Relaxed structures: Ti2Nb4Ni9

In Ti2Nb4Ni9, a fraction x of the Nb atoms was replaced by Zr. Every composition used one cell of 15 atoms with 4 of these sites, and the atoms and the lattice relaxed.

ZrTi2Nb3Ni9 (P1), relaxed in PBEsol (doubtful: the result may have an error that comes from the set-up or the analysis):
15
Lattice="-4.152 0.002 4.2238 4.2835 -0.0038 4.128 4.2139 5.5887 -0.049" pbc="T T T"
Nb 2.705 3.729 0.815
Ni 0.876 1.868 1.689
Ni 3.449 5.582 2.414
Ni 3.366 1.907 2.5
Ti 1.507 3.7 3.281
Ti 5.726 5.58 3.304
Ni 4.315 3.723 4.137
Ni 0.125 1.879 4.176
Nb 2.779 1.858 4.979
Zr 2.77 5.586 5.008
Ni 5.207 5.57 5.829
Ni 0.932 3.727 5.852
Ni 3.483 3.7 6.651
Nb 1.625 1.888 7.44
Ni 4.326 5.574 8.248

Zr2Ti2Nb2Ni9 (P1), relaxed in PBEsol (doubtful: the result may have an error that comes from the set-up or the analysis):
15
Lattice="-4.1649 -0.0026 4.2508 4.3045 -0.0035 4.1617 4.2341 5.6275 -0.0485" pbc="T T T"
Nb 2.725 3.759 0.829
Ni 0.92 1.877 1.733
Ni 3.44 1.922 2.463
Ni 3.453 5.589 2.464
Ti 1.482 3.752 3.275
Ti 5.721 5.583 3.304
Ni 0.092 1.889 4.142
Ni 4.367 3.767 4.178
Zr 2.801 1.867 5.004
Zr 2.794 5.619 5.047
Ni 0.939 3.742 5.899
Ni 5.227 5.618 5.883
Ni 3.48 3.754 6.732
Nb 1.635 1.902 7.551
Ni 4.383 5.588 8.309

Zr3Ti2NbNi9 (Cm), relaxed in PBEsol (doubtful: the result may have an error that comes from the set-up or the analysis):
{"group": "Cm", "cell": {"a": 8.474, "b": 11.284, "c": 5.971, "beta": 134.3}, "sites": [["Nb", "2a", 0.0943, 0, 0.2082], ["Ni", "2a", 0.1698, 0.5, 0.0157], ["Ni", "2a", 0.3553, 0.5, 0.5853], ["Ni", "2a", 0.4657, 0, 0.3977], ["Ni", "4b", 0.168, 0.1681, 0.0125], ["Ni", "4b", 0.3559, 0.1668, 0.5858], ["Ni", "4b", 0.464, 0.3334, 0.398], ["Ti", "4b", 0.1033, 0.3333, 0.2061], ["Zr", "2a", 0.2469, 0, 0.8031], ["Zr", "4b", 0.2429, 0.3322, 0.7926]]}

Zr4Ti2Ni9 (Cm), relaxed in PBEsol (doubtful: the result may have an error that comes from the set-up or the analysis):
{"group": "Cm", "cell": {"a": 8.505, "b": 11.409, "c": 5.99, "beta": 134.36}, "sites": [["Ni", "2a", 0.1567, 0.5, 0.9964], ["Ni", "2a", 0.3522, 0.5, 0.573], ["Ni", "2a", 0.4751, 0, 0.405], ["Ni", "4b", 0.1709, 0.1698, 0.0134], ["Ni", "4b", 0.3581, 0.1703, 0.5949], ["Ni", "4b", 0.4635, 0.3334, 0.4003], ["Ti", "4b", 0.1043, 0.3342, 0.2053], ["Zr", "2a", 0.0971, 0, 0.2096], ["Zr", "2a", 0.2485, 0, 0.8105], ["Zr", "4b", 0.2385, 0.3299, 0.7888]]}
